SrCaPt6In4 (P6/mmm)

This crystal was built from SrPt3Ga2 (P6/mmm) by replacing 50% of the Sr by Ca in an ordered pattern, then replacing Ga by In.

Method
Our DFT code relaxed the cell in r2SCAN, with our DFT code's soft PAW datasets, plane waves to 500 eV, Gaussian smearing of 0.1 eV. A copy was also relaxed with the hybrid HSE06 (our DFT code) and PBEsol (VASP).

Computing times, on virtual CPUs of a shared AMD EPYC server
Method | k-points | One run
r2SCAN (our DFT code) | 6×6×4 | 60 s on 1 CPU
r2SCAN (VASP) | 6×6×4 | not given
PBEsol (VASP) | 6×6×4 | not given
SCAN (VASP) | 6×6×4 | not given
r2SCAN-L (VASP) | 6×6×4 | not given
HISS (our DFT code) | 6×6×4 | 74 s on 8 CPUs
HSE06 (our DFT code) | 6×6×4 | 65 s on 8 CPUs
One run is the wall time to compute the 12-atom cell from scratch, at fixed geometry with those k-points, plus any analysis of its bands, orbitals and charges, which differs between methods.

A machine-learned potential finds that this structure, once disturbed, distorts and gains at least 51 meV per atom. HSE06 tends to make a metal's bands too wide and its moments too large, so a GGA is often nearer to measurement. The density of states is a broadened average over interpolated bands, and can be 20% or more from the value at the Fermi level itself.

Structure
The crystal is hexagonal (P6/mmm). Its primitive cell in extended XYZ format, in Å:
12
Lattice="5.782 0 0 -2.891 5.0073 0 0 0 8.5532" pbc="T T T"
In 0 3.338 0
In 0 3.338 4.277
In 2.891 1.669 0
In 2.891 1.669 4.277
Ca 0 0 0
Sr 0 0 4.277
Pt 2.891 0 2.134
Pt 2.891 0 6.419
Pt 1.445 2.504 2.134
Pt 1.445 2.504 6.419
Pt -1.445 2.504 2.134
Pt -1.445 2.504 6.419

Properties
Formation energy (eV/atom): r2SCAN gives −0.743, HSE06 gives −0.795, PBEsol gives −0.632
Volume per atom (Å³): r2SCAN gives 20.64, HSE06 gives 20.68, PBEsol gives 20.24
Bulk modulus (GPa): HSE06 gives 119
Density of states within 0.4 eV of E_F (states/eV per atom): r2SCAN gives 0.26, HSE06 gives 0.20, PBEsol gives 0.28

It has no band gap in r2SCAN. It has none in HISS or HSE06 either. With 8×8×5 k-points in place of 6×6×4, r2SCAN gives a density of states within 0.4 eV of E_F of 0.32 states/eV per atom.

Stability
At 0 K, HSE06 finds it unstable, with imaginary vibration at the zone centre (down to 75i cm⁻¹).